Magnetic moments of Ho2Gd3Sn3 (P63/mcm)

The starting structure is that of Ho5Ge3 (P63/mcm), with the Ho on one of its sites replaced by Gd, and Ge replaced by Sn.

VASP relaxed the atoms and the lattice in PBE+U, with PBE PAW potentials (Sn_d, Gd, Ho_3), a 520 eV cutoff, Gaussian smearing of 0.1 eV, U = 6 eV on Gd f and 4×4×4 k-points along the computed cell's own vectors. The spins are collinear and spin–orbit coupling is left out, so no moment has an orbital part. An atom's moment is the part within a sphere round it, so the atoms' moments needn't add up to the cell's. In a test, a search of spin orders like the one below ended with antiparallel spins for three in four known antiferromagnets, and with parallel ones for seven in eight ferromagnets.

Computing times, on virtual CPUs of a shared Intel Xeon server
Method | k-points | Work | Runs | Total CPU time
PBE+U (VASP) | 4×4×4 | 1 cell of 16 atoms, relaxed | 6 | 55 h
A total includes any relaxation, mostly from another method's geometry, and further runs for band edges, spin states, other properties or references, whose cells and meshes can differ.

The 4f electrons of Ho are frozen in the core, as in Ho³⁺, so no computed moment includes theirs. By Hund's rules the free ion has 10 μB, from spin and orbit together, and a crystal's field can lower that. The PBE+U formation energy is against the pure elements, each relaxed by the same method, and has no fitted corrections. In a test on known compounds, such values lay typically 0.05 eV per atom from measured enthalpies, and over 0.18 in one case of ten. It doesn't show whether the crystal is stable against other compounds.

The crystal is hexagonal (P63/mcm). Its 16-atom cell in POSCAR format:
Ho2Gd3Sn3
1.0
9.0429 0 0
-4.5214 7.8314 0
0 0 6.5689
Sn Gd Ho
6 6 4
Direct
0.3949 0.3949 0.25
0.6051 0 0.25
0 0.6051 0.25
0.6051 0.6051 0.75
0.3949 0 0.75
0 0.3949 0.75
0.7544 0.7544 0.25
0.2456 0 0.25
0 0.2456 0.25
0.2456 0.2456 0.75
0.7544 0 0.75
0 0.7544 0.75
0.6667 0.3333 0.5
0.3333 0.6667 0.5
0.3333 0.6667 0
0.6667 0.3333 0

Spin moments in μB, without the 4f electrons of Ho, in the same order of atoms:
PBE+U: −0.06 −0.06 −0.06 −0.06 −0.06 −0.06 7.00 7.00 7.00 7.00 7.00 7.00 0.08 0.08 0.08 0.08

Property | Method and value
Net spin moment of the 16-atom cell, without the 4f electrons of Ho | PBE+U gives 45.06 μB
Formation energy | PBE+U gives −0.706 eV/atom
Volume | PBE+U gives 29.07 Å³ per atom

In PBE+U the state given has parallel spins, and no gap or one of under 0.1 eV. Its spins started with sizes of 7 μB on Gd. The crystal was first relaxed from a start with parallel spins, and two other patterns of signs were then tried at that geometry. The first state is the one given. The nearest other had antiparallel spins that don't cancel, with a net moment of 29.94 μB for this cell, and lay 1 meV per atom of Gd above it. So small a difference leaves the true order open. The relaxation kept the symmetry of the atoms and their starting spins. Any distortions of under 0.02 Å were then averaged out.